IrPd7 (Fm-3m)

This crystal was modelled from IrPt7 (Fm-3m) by replacing Pt by Pd.

r2SCAN: meta-GGA DFT (our DFT code), gave the structure
HSE06: hybrid DFT (our DFT code), at the r2SCAN geometry
PBEsol: plane-wave DFT (our DFT code), relaxed for itself

Computing times, on virtual CPUs of a shared AMD EPYC server
Method | k-points | One run
r2SCAN (our DFT code) | 9×9×9 | 41 s on 1 CPU
PBEsol (our DFT code) | 9×9×9 | 23 s on 1 CPU
MS0 (VASP) | 9×9×9 | not given
r2SCAN+SOC (our DFT code) | 9×9×9 | 57 s on 2 CPUs
HSE06 (our DFT code) | 7×7×7 | 42 s on 8 CPUs
HSE03 (our DFT code) | 7×7×7 | 47 s on 8 CPUs
One run is the wall time to compute the 8-atom cell from scratch, at fixed geometry with those k-points, plus any analysis of its bands, orbitals and charges, which differs between methods.

The resistivity is only the part that phonons cause in a perfect, ordered crystal, by the Boltzmann equation with harmonic phonons and no thermal expansion. In tests, half of 74 compounds measured 1.1 to 2 times r2SCAN's value, or 1.2 to 2.1 times PBEsol's, in part from their defects. A quarter measured more, carbides often several times as much, and a few about a third less than was computed. Spin-orbit coupling is left out, and can matter with Ir: in tests with Ta, W, Re, Ir and Pt, leaving it out put the resistivity 4 to 36% low. HSE06 tends to make a metal's bands too wide and its moments too large, so a GGA is often nearer to measurement. The density of states is a broadened average over interpolated bands, and can be 20% or more from the value at the Fermi level itself.

data_IrPd7
_symmetry_space_group_name_H-M 'Fm-3m'
_symmetry_Int_Tables_number 225
_cell_length_a 7.787
_cell_length_b 7.787
_cell_length_c 7.787
_cell_angle_alpha 90
_cell_angle_beta 90
_cell_angle_gamma 90
loop_
_atom_site_label
_atom_site_fract_x
_atom_site_fract_y
_atom_site_fract_z
Ir1 0 0 0
Pd1 0 0 0.5
Pd2 0 0.25 0.25

At 0 K, r2SCAN finds no imaginary vibration in a supercell of 64 atoms. In r2SCAN it is unstable against its elements.

Property | r2SCAN | HSE06 | PBEsol
Formation energy (eV/atom) | 0.063 | n/a | 0.057
Volume per atom (Å³) | 14.76 | n/a | 14.43
Resistivity from phonons at 300 K (mean over directions), in μΩ cm | 15.9 | n/a | 14.6
Bulk modulus (GPa) | n/a | n/a | 228
Density of states at E_F (states/eV per atom) | 1.61 | 1.18 | 1.71

It has no band gap in r2SCAN, and the states at the Fermi level are mainly Pd d. It has none in HSE06 or HSE03 either.